Relaxed structures: InGa4P5

One point defect at a time was put into InGa4P5: P vacancy (next to 2 Ga and 2 In); Ga vacancy (site 1 of 2); In-on-Ga antisite (site 2 of 2). The perfect cell has 30 atoms. Its lattice was held, and the atoms relaxed.

A neutral P vacancy (next to 2 Ga and 2 In) in InGa4P5 (Imm2), 30-atom cell, spin-polarized, relaxed in PBE (VASP):
29
Lattice="-3.9516 0 -5.5951 -7.9032 0 5.5951 -1.9758 9.8941 -2.7975" pbc="T T T"
Ga -7.913 7.892 -5.581
P -5.92 7.803 -4.261
P -5.932 3.941 -4.226
P -9.917 7.837 -4.241
P -5.778 0 -4.07
Ga -9.889 5.889 -2.861
Ga -5.937 2.002 -2.783
Ga -5.92 5.882 -2.817
P -3.944 2.091 -1.463
P -11.853 5.924 -1.457
P -7.92 5.944 -1.472
P -7.941 2.057 -1.443
P -3.957 5.953 -1.429
Ga -7.913 4.005 -0.063
In -3.941 0 0.022
Ga -11.871 3.983 -0.028
Ga -3.945 4.013 -0.02
Ga -11.83 7.833 0.002
Ga -7.922 7.855 -0.022
In -8.3 0 0.142
In -11.385 0 0.215
P -5.944 3.95 1.325
P -9.878 3.97 1.341
P -9.853 7.867 1.382
P -6.064 0 1.519
Ga -5.947 2.039 2.775
Ga -9.854 2.061 2.8
Ga -9.895 5.911 2.769
P -7.878 2.027 4.18

A neutral Ga vacancy (site 1 of 2) in InGa4P5 (Imm2), 30-atom cell, spin-polarized, relaxed in PBE (VASP):
29
Lattice="-3.9516 0 -5.5951 -7.9032 0 5.5951 -1.9758 9.8941 -2.7975" pbc="T T T"
Ga -7.898 7.847 -5.589
Ga -3.959 7.862 -5.599
P -5.913 3.931 -4.247
P -9.877 7.8 -4.231
P -5.935 7.802 -4.214
P -5.919 0.002 -4.028
Ga -5.946 2.038 -2.762
Ga -9.881 5.856 -2.812
Ga -5.921 5.869 -2.815
P -7.979 2.099 -1.537
P -3.953 2.087 -1.418
P -11.864 5.931 -1.438
P -7.893 5.925 -1.424
P -3.952 5.919 -1.426
Ga -11.836 3.952 -0.074
In -7.834 0.066 0.024
Ga -7.875 3.941 -0.016
Ga -3.972 3.984 0.026
Ga -7.902 7.918 -0.045
In -4.04 0.012 0.093
P -9.885 3.932 1.341
P -9.882 7.778 1.34
P -5.924 3.889 1.427
P -9.892 0 1.548
P -5.952 0.2 1.773
Ga -9.855 2.028 2.816
Ga -9.876 5.863 2.766
P -7.821 2.101 4.019
In -7.902 0.049 5.518

A neutral In-on-Ga antisite (site 2 of 2) in InGa4P5 (Imm2), 30-atom cell, relaxed in PBE (VASP):
30
Lattice="-3.9516 0 -5.5951 -7.9032 0 5.5951 -1.9758 9.8941 -2.7975" pbc="T T T"
Ga -7.898 7.856 -5.605
Ga -3.954 7.885 -5.596
P -9.867 7.797 -4.263
P -5.926 7.776 -4.252
P -6.036 3.957 -4.152
P -5.928 0.007 -4.019
Ga -5.95 2.03 -2.762
Ga -1.971 2.025 -2.79
Ga -9.862 5.905 -2.833
Ga -5.947 5.899 -2.781
In -9.885 9.883 -2.785
In -5.917 9.887 -2.814
In -1.98 9.853 -2.796
P -11.843 6.058 -1.508
P -7.92 2.097 -1.424
P -3.951 2.113 -1.447
P -7.915 5.942 -1.419
P -3.951 5.936 -1.437
P -7.887 9.876 -1.241
In -11.854 4.02 -0.001
Ga -7.88 4.01 -0.003
Ga -3.976 4.013 -0.006
Ga -7.905 7.852 0.007
P -9.892 7.778 1.333
P -9.772 3.961 1.444
P -5.926 3.957 1.367
P -9.894 0.01 1.569
Ga -5.91 2.018 2.774
Ga -9.877 5.911 2.789
P -7.888 1.994 4.087
